Crystal record: Zn3IrAu2 (P4/mmm)

This crystal was derived from Mg3IrAu2 (P4/mmm) by replacing Mg by Zn.

r2SCAN: meta-GGA DFT (our DFT code), gave the structure
HSE06: hybrid DFT (our DFT code), relaxed for itself
PBEsol: plane-wave DFT (our DFT code), relaxed for itself
RPA@r2SCAN: random-phase approximation (VASP), at the r2SCAN geometry

Computing times, on virtual CPUs of a shared AMD EPYC server
Method | k-points | One run
r2SCAN (our DFT code) | 13×13×4 | 46 s on 1 CPU
PBEsol (our DFT code) | 13×13×4 | 31 s on 1 CPU
r2SCAN+D3(BJ)-ATM (our DFT code) | 13×13×4 | 86 s on 1 CPU
rMS-RPBEl (VASP) | 13×13×4 | not given
HSE06 (our DFT code) | 11×11×3 | 48 s on 4 CPUs
RPA@r2SCAN (VASP) | n/a | not given
One run is the wall time to compute the 6-atom cell from scratch, at fixed geometry with those k-points, plus any analysis of its bands, orbitals and charges, which differs between methods. The RPA's time for a cell covers about twenty starts of its program, on the primitive cell and several k-meshes, which count as one run.

The RPA's numerical error is about 5 meV per atom in a crystal with a clear gap and 15 in one without, or at times three times that, so it doesn't resolve smaller differences. HSE06 tends to make a metal's bands too wide and its moments too large, so a GGA is often nearer to measurement. The density of states is a broadened average over interpolated bands, and can be 20% or more from the value at the Fermi level itself.

The crystal is tetragonal (P4/mmm). Its primitive cell in extended XYZ format, in Å:
6
Lattice="3.0092 0 0 0 3.0092 0 0 0 9.8822" pbc="T T T"
Zn 0 0 0
Zn 0 0 3.466
Zn 0 0 6.416
Ir 1.505 1.505 4.941
Au 1.505 1.505 1.731
Au 1.505 1.505 8.151

At 0 K, r2SCAN finds no imaginary vibration at the zone centre.

Formation energy (eV/atom): r2SCAN gives −0.230, HSE06 gives −0.272, PBEsol gives −0.206, RPA@r2SCAN gives −0.260
Volume per atom (Å³): r2SCAN gives 14.91, HSE06 gives 15.14, PBEsol gives 14.65
Bulk modulus (GPa): HSE06 gives 142, PBEsol gives 164
Density of states at E_F (states/eV per atom): r2SCAN gives 0.22, HSE06 gives 0.19, PBEsol gives 0.25
Shear modulus (GPa): HSE06 gives 55
Debye temperature from elasticity (K): HSE06 gives 264

It has no band gap in r2SCAN. It has none in HSE06 either. The machine-learned potential MACE-MPA-0 disagrees on the shear modulus, giving 32 GPa.